AuAlO2 (P4/mmm)

AuAlO2 was modelled from AuInO2 (P4mm; itself made from PbO by substitution) by replacing In by Al.

Method
The geometry is from PBE+D3(BJ) (VASP, 520 eV cutoff) under symmetry constraints. Single-point runs followed with r2SCAN (VASP).

Computing times, on virtual CPUs of a shared server
Method | k-points | One run
PBE+D3(BJ) (VASP) | 9×9×10 | 63 s on 1 CPU
r2SCAN (VASP) | 9×9×10 | 7 min on 1 CPU
One run is the wall time to compute the 4-atom cell from scratch, at fixed geometry with those k-points, plus any analysis of its bands, orbitals and charges, which differs between methods.

A machine-learned potential finds that this structure, once disturbed, distorts and gains at least 492 meV per atom. The density of states is a broadened average over interpolated bands, and can be 20% or more from the value at the Fermi level itself. The orbitals' densities at the program's own Fermi level add up to more than the PBE+D3(BJ) density of states. Two such values in three are over 10% too low, and some by half. The Fermi velocity is from interpolated bands, which at times puts it 10 to 20% too low.

Structure
{"space_group": "P4/mmm (No. 123)", "abc_angstrom": [3.611, 3.611, 3.863], "angles": [90, 90, 90], "sites": [["O", "2f", 0, 0.5, 0], ["Al", "1c", 0.5, 0.5, 0], ["Au", "1b", 0, 0, 0.5]]}

Properties
Property | PBE+D3(BJ) | r2SCAN
Formation energy (eV/atom) | −1.103 | n/a
Volume per atom (Å³) | 12.59 | n/a
Density of states at E_F (states/eV per atom) | 0.31 | 0.24
Mean Fermi velocity (10⁵ m/s) | 2.2 | 2.2

It has no band gap in PBE+D3(BJ), and the states at the Fermi level are mainly O p and Au d.